Relaxed structures from a DFT study of Se on As's site in AlAs (F-43m)

They can include metastable forms, forms that only their symmetry keeps from distorting, and reference structures, such as a clean host or a free molecule. Many lattices were held, and may come from another functional.

A supercell with the defect (32 Al, 31 As and 1 Se atoms, charge +1), relaxed in r2SCAN:
64
Lattice="0 11.3537 0 -11.3537 0 0 0 0 11.3537" pbc="T T T"
Al -5.664 0 0
Al -2.85 2.839 0
Al 0 5.689 0
Al -8.515 8.504 0
Se -9.935 1.419 1.42
As -4.258 1.419 1.42
As -7.096 4.258 1.433
As -1.42 4.258 1.407
As -9.935 7.096 1.42
As -4.258 7.096 1.42
As -7.096 9.934 1.407
As -1.42 9.934 1.433
Al -2.85 0 2.838
Al -5.664 2.839 2.838
Al -8.515 5.689 2.838
Al -2.84 5.679 2.843
Al -5.674 8.513 2.843
Al 0 8.504 2.838
Al -0.054 2.893 2.892
Al -8.461 11.3 2.892
As -7.096 1.432 4.258
As -1.42 1.406 4.258
As -9.922 4.258 4.259
As -4.258 4.258 4.259
As -7.096 7.096 4.259
As -1.421 7.096 4.259
As -9.948 9.934 4.258
As -4.258 9.933 4.259
Al 0 0 5.688
Al -8.515 2.839 5.689
Al -2.84 2.844 5.679
Al -5.675 5.679 5.678
Al -0.005 5.68 5.679
Al -8.51 8.513 5.679
Al -2.84 8.514 5.678
Al -5.674 11.349 5.679
As -9.935 1.419 7.097
As -4.258 1.419 7.096
As -7.096 4.258 7.097
As -1.421 4.258 7.096
As -9.935 7.096 7.097
As -4.258 7.096 7.096
As -7.096 9.933 7.096
As -1.421 9.933 7.097
Al -8.515 0 8.503
Al -5.674 2.844 8.513
Al 0 2.839 8.503
Al -8.51 5.679 8.513
Al -2.84 5.679 8.513
Al -5.675 8.514 8.513
Al -0.005 8.514 8.513
Al -2.84 11.349 8.513
As -7.096 1.406 9.935
As -1.42 1.432 9.935
As -9.948 4.258 9.935
As -4.258 4.258 9.934
As -7.096 7.095 9.934
As -1.421 7.096 9.934
As -9.922 9.934 9.935
As -4.258 9.933 9.934
Al -8.461 2.893 11.299
Al -5.674 5.679 11.348
Al -2.84 8.513 11.348
Al -0.053 11.3 11.299

A supercell with the defect (108 Al, 107 As and 1 Se atoms, charge +1), relaxed in r2SCAN:
216
Lattice="0 17.0306 0 -17.0306 0 0 0 0 17.0306" pbc="T T T"
Al -11.335 0.001 0.001
Al -2.856 2.837 0.001
Al -5.678 5.679 0
Al 0.001 5.695 0.001
Al -8.515 8.516 -0.001
Al -2.84 8.517 0
Al -11.352 11.352 0
Al -5.677 11.354 -0.001
Al -14.193 14.174 0.001
Al -8.514 14.191 0
Se -15.611 1.42 1.419
As -9.926 1.419 1.419
As -4.266 1.419 1.42
As -12.772 4.258 1.433
As -7.096 4.259 1.419
As -1.419 4.258 1.406
As -15.611 7.104 1.419
As -9.936 7.094 1.42
As -4.256 7.094 1.418
As -12.772 9.935 1.419
As -7.096 9.934 1.419
As -1.421 9.934 1.419
As -15.612 12.765 1.419
As -9.937 12.775 1.418
As -4.256 12.774 1.421
As -12.773 15.612 1.405
As -7.096 15.61 1.419
As -1.42 15.611 1.434
Al -2.857 0.001 2.838
Al -11.335 2.838 2.837
Al -5.682 2.841 2.841
Al -14.193 5.695 2.837
Al -8.513 5.679 2.838
Al -2.842 5.681 2.844
Al -11.352 8.517 2.838
Al -5.677 8.515 2.839
Al -0.002 8.521 2.841
Al -14.19 11.348 2.841
Al -8.515 11.354 2.839
Al -2.84 11.352 2.838
Al -11.35 14.188 2.844
Al -5.679 14.19 2.838
Al 0.001 14.174 2.838
Al -8.51 17.028 2.841
Al -0.055 2.893 2.894
Al -14.137 16.975 2.894
As -12.773 1.433 4.258
As -7.096 1.419 4.259
As -1.42 1.405 4.258
As -15.597 4.258 4.258
As -9.933 4.259 4.259
As -4.258 4.257 4.257
As -12.771 7.098 4.259
As -7.096 7.096 4.258
As -1.419 7.096 4.257
As -15.612 9.934 4.259
As -9.935 9.935 4.258
As -4.258 9.934 4.258
As -12.774 12.772 4.257
As -7.097 12.773 4.258
As -1.421 12.771 4.26
As -15.626 15.611 4.258
As -9.934 15.612 4.257
As -4.26 15.609 4.26
Al -5.679 0 5.679
Al 0.001 0.001 5.695
Al -14.193 2.837 5.695
Al -8.513 2.839 5.678
Al -2.843 2.845 5.681
Al -11.352 5.679 5.678
Al -5.678 5.679 5.679
Al -0.006 5.681 5.681
Al -14.192 8.517 5.678
Al -8.515 8.516 5.678
Al -2.84 8.516 5.679
Al -11.352 11.353 5.679
Al -5.678 11.353 5.678
Al 0 11.352 5.679
Al -14.186 14.188 5.681
Al -8.514 14.19 5.679
Al -2.84 14.19 5.679
Al -11.35 17.024 5.681
As -15.612 1.419 7.104
As -9.937 1.42 7.094
As -4.256 1.418 7.095
As -12.771 4.259 7.098
As -7.096 4.257 7.096
As -1.419 4.257 7.097
As -15.61 7.094 7.094
As -9.934 7.096 7.096
As -4.258 7.096 7.096
As -12.773 9.935 7.096
As -7.096 9.934 7.096
As -1.419 9.934 7.096
As -15.613 12.775 7.095
As -9.935 12.773 7.096
As -4.258 12.772 7.097
As -12.774 15.612 7.097
As -7.097 15.611 7.096
As -1.421 15.609 7.098
Al -8.515 -0.001 8.515
Al -2.84 0 8.517
Al -11.352 2.839 8.517
Al -5.677 2.839 8.515
Al -0.002 2.841 8.521
Al -14.192 5.679 8.517
Al -8.514 5.678 8.516
Al -2.84 5.679 8.516
Al -11.353 8.516 8.516
Al -5.677 8.516 8.516
Al -0.001 8.515 8.515
Al -14.191 11.354 8.515
Al -8.515 11.353 8.516
Al -2.839 11.353 8.516
Al -11.352 14.19 8.516
Al -5.678 14.191 8.516
Al 0 14.19 8.517
Al -14.19 17.028 8.521
As -12.772 1.419 9.934
As -7.096 1.419 9.935
As -1.421 1.419 9.935
As -15.611 4.259 9.935
As -9.934 4.258 9.935
As -4.258 4.257 9.935
As -12.773 7.096 9.935
As -7.096 7.096 9.935
As -1.419 7.096 9.935
As -15.611 9.934 9.935
As -9.935 9.934 9.935
As -4.258 9.934 9.935
As -12.773 12.773 9.934
As -7.096 12.773 9.935
As -1.419 12.773 9.935
As -15.612 15.61 9.935
As -9.935 15.611 9.934
As -4.258 15.611 9.935
Al -14.189 2.841 11.348
Al -0.002 17.028 11.348
Al -11.352 0 11.352
Al -5.677 -0.001 11.354
Al -8.515 2.84 11.354
Al -2.84 2.839 11.352
Al -11.351 5.679 11.352
Al -5.677 5.678 11.353
Al 0 5.679 11.352
Al -14.191 8.516 11.354
Al -8.514 8.516 11.353
Al -2.839 8.516 11.353
Al -11.353 11.353 11.353
Al -5.677 11.353 11.353
Al -0.001 11.354 11.354
Al -14.192 14.191 11.352
Al -8.515 14.192 11.353
Al -2.84 14.19 11.353
As -15.611 1.419 12.765
As -9.936 1.418 12.775
As -4.256 1.42 12.775
As -12.773 4.257 12.772
As -7.096 4.258 12.773
As -1.421 4.259 12.771
As -15.612 7.094 12.775
As -9.934 7.096 12.773
As -4.258 7.096 12.773
As -12.773 9.935 12.773
As -7.096 9.934 12.773
As -1.419 9.935 12.773
As -15.61 12.775 12.775
As -9.934 12.773 12.773
As -4.258 12.773 12.773
As -12.771 15.61 12.771
As -7.096 15.611 12.773
As -1.419 15.612 12.773
Al -14.193 0.001 14.174
Al -8.513 0 14.19
Al -11.349 2.845 14.188
Al -5.678 2.839 14.19
Al 0.001 2.838 14.174
Al -14.185 5.681 14.188
Al -8.514 5.679 14.19
Al -2.84 5.679 14.191
Al -11.351 8.517 14.19
Al -5.677 8.516 14.191
Al 0 8.517 14.19
Al -14.192 11.352 14.19
Al -8.514 11.353 14.191
Al -2.84 11.353 14.19
Al -11.352 14.191 14.191
Al -5.678 14.19 14.19
Al -0.006 14.188 14.188
Al -2.842 17.024 14.188
As -12.773 1.406 15.611
As -7.096 1.419 15.61
As -1.419 1.433 15.611
As -15.625 4.258 15.611
As -9.934 4.257 15.612
As -4.259 4.259 15.61
As -12.773 7.097 15.612
As -7.096 7.096 15.611
As -1.421 7.098 15.61
As -15.611 9.934 15.61
As -9.934 9.935 15.611
As -4.258 9.935 15.612
As -12.771 12.771 15.61
As -7.096 12.773 15.612
As -1.419 12.772 15.612
As -15.598 15.611 15.611
As -9.933 15.61 15.61
As -4.258 15.612 15.612
Al -8.509 2.841 17.028
Al -14.136 2.894 16.975
Al -11.349 5.681 17.024
Al -14.189 8.521 17.028
Al -0.002 11.348 17.028
Al -2.843 14.188 17.024
Al -5.683 17.028 17.028
Al -0.055 16.975 16.976

A supercell with the defect (32 Al, 31 As and 1 Se atoms, charge +1), relaxed in HSE06 with r2SCAN's correction to the forces for the k-mesh:
64
Lattice="0 11.3524 0 -11.3524 0 0 0 0 11.3524" pbc="T T T"
Al -5.663 0 -0.001
Al -2.85 2.839 -0.001
Al 0 5.689 -0.001
Al -8.514 8.502 -0.001
Se -9.934 1.418 1.42
As -4.258 1.419 1.42
As -7.095 4.257 1.433
As -1.42 4.257 1.406
As -9.934 7.095 1.42
As -4.258 7.095 1.419
As -7.095 9.932 1.406
As -1.42 9.932 1.433
Al -2.85 0 2.838
Al -5.663 2.839 2.838
Al -8.514 5.689 2.838
Al -2.84 5.679 2.843
Al -5.673 8.513 2.843
Al 0 8.503 2.838
Al -0.053 2.892 2.891
Al -8.46 11.299 2.891
As -7.095 1.432 4.258
As -1.42 1.405 4.258
As -9.92 4.257 4.258
As -4.257 4.258 4.259
As -7.095 7.095 4.259
As -1.421 7.095 4.259
As -9.947 9.932 4.258
As -4.258 9.932 4.259
Al 0 0 5.688
Al -8.514 2.839 5.688
Al -2.84 2.844 5.678
Al -5.674 5.679 5.678
Al -0.005 5.679 5.678
Al -8.509 8.513 5.678
Al -2.839 8.513 5.678
Al -5.674 11.348 5.678
As -9.934 1.419 7.096
As -4.258 1.419 7.096
As -7.095 4.258 7.096
As -1.421 4.258 7.095
As -9.934 7.095 7.096
As -4.258 7.095 7.096
As -7.095 9.932 7.095
As -1.421 9.932 7.096
Al -8.514 0 8.502
Al -5.674 2.843 8.512
Al 0 2.839 8.502
Al -8.509 5.679 8.512
Al -2.84 5.679 8.512
Al -5.674 8.513 8.512
Al -0.005 8.513 8.512
Al -2.84 11.348 8.512
As -7.095 1.405 9.934
As -1.42 1.432 9.933
As -9.947 4.257 9.934
As -4.258 4.258 9.933
As -7.095 7.094 9.933
As -1.421 7.095 9.933
As -9.92 9.932 9.933
As -4.257 9.932 9.933
Al -8.461 2.892 11.299
Al -5.674 5.679 11.347
Al -2.84 8.513 11.347
Al -0.053 11.299 11.298

A supercell with the defect (32 Al, 31 As and 1 Se atoms, charge +1), relaxed in PBEsol with r2SCAN's correction to the forces for the k-mesh:
64
Lattice="0 11.3638 0 -11.3638 0 0 0 0 11.3638" pbc="T T T"
Al -5.668 0 -0.001
Al -2.853 2.842 -0.001
Al 0 5.695 -0.001
Al -8.522 8.511 -0.001
Se -9.943 1.421 1.421
As -4.262 1.42 1.421
As -7.102 4.262 1.435
As -1.421 4.262 1.406
As -9.944 7.102 1.421
As -4.262 7.102 1.421
As -7.102 9.942 1.406
As -1.422 9.942 1.436
Al -2.854 0 2.841
Al -5.668 2.842 2.84
Al -8.522 5.695 2.84
Al -2.842 5.684 2.845
Al -5.68 8.522 2.845
Al 0 8.51 2.841
Al -0.052 2.893 2.893
Al -8.471 11.312 2.893
As -7.102 1.435 4.262
As -1.422 1.405 4.263
As -9.929 4.262 4.262
As -4.261 4.262 4.263
As -7.102 7.102 4.263
As -1.423 7.101 4.264
As -9.959 9.942 4.263
As -4.263 9.941 4.264
Al 0 0 5.695
Al -8.522 2.842 5.694
Al -2.842 2.846 5.683
Al -5.679 5.684 5.683
Al -0.004 5.684 5.683
Al -8.517 8.522 5.683
Al -2.843 8.521 5.684
Al -5.68 11.36 5.683
As -9.944 1.42 7.103
As -4.262 1.42 7.103
As -7.101 4.262 7.103
As -1.422 4.262 7.102
As -9.944 7.102 7.103
As -4.262 7.102 7.103
As -7.102 9.942 7.102
As -1.423 9.941 7.104
Al -8.522 0 8.509
Al -5.68 2.847 8.521
Al 0 2.842 8.509
Al -8.517 5.684 8.521
Al -2.842 5.684 8.52
Al -5.679 8.522 8.52
Al -0.004 8.522 8.521
Al -2.842 11.36 8.521
As -7.102 1.406 9.943
As -1.421 1.435 9.943
As -9.958 4.262 9.943
As -4.262 4.262 9.942
As -7.101 7.102 9.942
As -1.422 7.102 9.943
As -9.929 9.942 9.943
As -4.261 9.942 9.943
Al -8.47 2.894 11.311
Al -0.052 11.312 11.312
Al -5.68 5.684 11.358
Al -2.842 8.522 11.358
